Relaxed structures: Hf2TiNb3N6

A uniaxial stress strained Hf2TiNb3N6 along [11-20]. Positive strain is tensile. The atoms and the rest of the lattice relaxed, so that the only stress is the imposed one.

Hf2TiNb3N6 (P3m1), -1.5% uniaxial strain along [11-20], relaxed in LDA (VASP):
{"group": "Cm", "cell": {"a": 5.371, "b": 3.044, "c": 15.213, "beta": 90.42}, "sites": [["Hf", "2a", 0.3326, 0, 0.5849], ["Hf", "2a", 0.335, 0, 0.0797], ["N", "2a", 0.0012, 0, 0.9941], ["N", "2a", 0.166, 0.5, 0.67], ["N", "2a", 0.1687, 0.5, 0.1635], ["N", "2a", 0.3322, 0, 0.8402], ["N", "2a", 0.3336, 0, 0.3323], ["N", "2a", 0.4987, 0.5, 0.5013], ["Nb", "2a", 0.0027, 0, 0.2477], ["Nb", "2a", 0.1646, 0.5, 0.4167], ["Nb", "2a", 0.4993, 0.5, 0.7566], ["Ti", "2a", 0.1655, 0.5, 0.9131]]}

Hf2TiNb3N6 (P3m1), +1.5% uniaxial strain along [11-20], relaxed in LDA (VASP):
{"group": "Cm", "cell": {"a": 5.33, "b": 3.136, "c": 15.031, "beta": 90.36}, "sites": [["Hf", "2a", 0.1661, 0.5, 0.5845], ["Hf", "2a", 0.1681, 0.5, 0.0803], ["N", "2a", 0.0012, 0, 0.9947], ["N", "2a", 0.1655, 0.5, 0.84], ["N", "2a", 0.1671, 0.5, 0.3323], ["N", "2a", 0.3326, 0, 0.6699], ["N", "2a", 0.3349, 0, 0.1641], ["N", "2a", 0.4992, 0.5, 0.5008], ["Nb", "2a", 0.0019, 0, 0.2484], ["Nb", "2a", 0.3321, 0, 0.416], ["Nb", "2a", 0.4992, 0.5, 0.7569], ["Ti", "2a", 0.3322, 0, 0.9122]]}

Hf2TiNb3N6 (P3m1), +3% uniaxial strain along [11-20], relaxed in LDA (VASP):
{"group": "Cm", "cell": {"a": 5.309, "b": 3.183, "c": 14.952, "beta": 90.69}, "sites": [["Hf", "2a", 0.1655, 0.5, 0.5845], ["Hf", "2a", 0.1692, 0.5, 0.0804], ["N", "2a", 0.0022, 0, 0.9949], ["N", "2a", 0.1644, 0.5, 0.8397], ["N", "2a", 0.1674, 0.5, 0.3324], ["N", "2a", 0.332, 0, 0.6699], ["N", "2a", 0.336, 0, 0.1642], ["N", "2a", 0.4987, 0.5, 0.5007], ["Nb", "2a", 0.003, 0, 0.2487], ["Nb", "2a", 0.3317, 0, 0.4158], ["Nb", "2a", 0.4987, 0.5, 0.757], ["Ti", "2a", 0.331, 0, 0.9118]]}

Hf2TiNb3N6 (P3m1), +3% uniaxial strain along [11-20], other dimensions held, relaxed in LDA (VASP):
{"group": "Cm", "cell": {"a": 5.352, "b": 3.183, "c": 15.109, "beta": 90.0}, "sites": [["Hf", "2a", 0.1653, 0.5, 0.5843], ["Hf", "2a", 0.1695, 0.5, 0.0806], ["N", "2a", 0.0027, 0, 0.9953], ["N", "2a", 0.1643, 0.5, 0.8397], ["N", "2a", 0.1674, 0.5, 0.3324], ["N", "2a", 0.3318, 0, 0.6696], ["N", "2a", 0.3358, 0, 0.1641], ["N", "2a", 0.499, 0.5, 0.501], ["Nb", "2a", 0.0026, 0, 0.2484], ["Nb", "2a", 0.3321, 0, 0.4161], ["Nb", "2a", 0.4988, 0.5, 0.757], ["Ti", "2a", 0.3308, 0, 0.9115]]}
